Relaxed structures: Sr2ZrRuO6

One point defect at a time was put into Sr2ZrRuO6: O vacancy (6-fold site); Sr vacancy. The perfect cell has 30 atoms. Its lattice was held, and the atoms relaxed.

A neutral O vacancy (6-fold site) in Sr2ZrRuO6 (I4/m), 30-atom cell, spin-polarized, relaxed in r2SCAN (VASP):
29
Lattice="0 5.667 0 5.667 0 0 -2.8335 -2.8335 -12.1845" pbc="T T T"
O -1.235 -1.581 -12.077
O 1.581 -1.235 -12.077
Ru 0 0 -12.128
O -1.581 1.235 -12.077
O 1.235 1.581 -12.077
O 0 0 -10.195
Sr 2.834 0 -10.197
Sr 0 2.834 -10.197
O 1.252 -1.67 -8.253
O -1.67 -1.252 -8.253
O 1.67 1.252 -8.253
O -1.252 1.67 -8.253
Ru 2.834 2.834 -8.329
Zr 0 0 -8.145
O 0 0 -6.099
Sr 2.834 0 -6.069
Sr 0 2.834 -6.069
O 2.834 2.834 -6.046
Ru 0 0 -4.056
Zr 2.834 2.834 -4.057
O 4.019 1.126 -4.017
O 1.126 1.648 -4.017
O 4.542 4.019 -4.017
O 1.648 4.542 -4.017
O 0 0 -2.032
Sr 2.834 0 -2.023
Sr 0 2.834 -2.023
O 2.834 2.834 -1.899
Zr 0 0 -0.075

A neutral O vacancy (6-fold site) in Sr2ZrRuO6 (I4/m), 30-atom cell, spin-polarized, relaxed in PBEsol (VASP):
29
Lattice="0 5.6356 0 5.6356 0 0 -2.8178 -2.8178 -12.1124" pbc="T T T"
Ru 0 0 -12.06
O -1.219 -1.567 -12.024
O 1.567 -1.219 -12.024
O -1.567 1.219 -12.024
O 1.219 1.567 -12.024
O 0 0 -10.116
Sr 2.818 0 -10.095
Sr 0 2.818 -10.095
Ru 2.818 2.818 -8.172
O 1.215 -1.678 -8.147
O -1.678 -1.215 -8.147
Zr 0 0 -8.088
O 1.678 1.215 -8.147
O -1.215 1.678 -8.147
Sr 2.818 0 -6.062
Sr 0 2.818 -6.062
O 2.818 2.818 -6.079
O 0 0 -6.026
Ru 0 0 -4.053
O 4.014 1.13 -4.024
O 1.13 1.621 -4.024
Zr 2.818 2.818 -4.032
O 4.506 4.014 -4.024
O 1.621 4.506 -4.024
O 0 0 -2.05
Sr 2.818 0 -2.032
Sr 0 2.818 -2.032
O 2.818 2.818 -1.946
Zr 0 0 -0.082

A neutral Sr vacancy in Sr2ZrRuO6 (I4/m), 30-atom cell, spin-polarized, relaxed in r2SCAN (VASP):
{"group": "I-4", "cell": {"a": 5.667, "c": 24.369}, "sites": [["O", "4e", 0, 0, 0.0807], ["O", "4e", 0, 0, 0.254], ["O", "4e", 0, 0, 0.4152], ["O", "8g", 0.1992, 0.7134, 0.9994], ["O", "8g", 0.2212, 0.7349, 0.336], ["O", "8g", 0.2351, 0.749, 0.6629], ["Ru", "2a", 0, 0, 0], ["Ru", "4e", 0, 0, 0.3331], ["Sr", "2c", 0, 0.5, 0.25], ["Sr", "4f", 0, 0.5, 0.0859], ["Sr", "4f", 0, 0.5, 0.5885], ["Zr", "2b", 0, 0, 0.5], ["Zr", "4e", 0, 0, 0.1709]]}
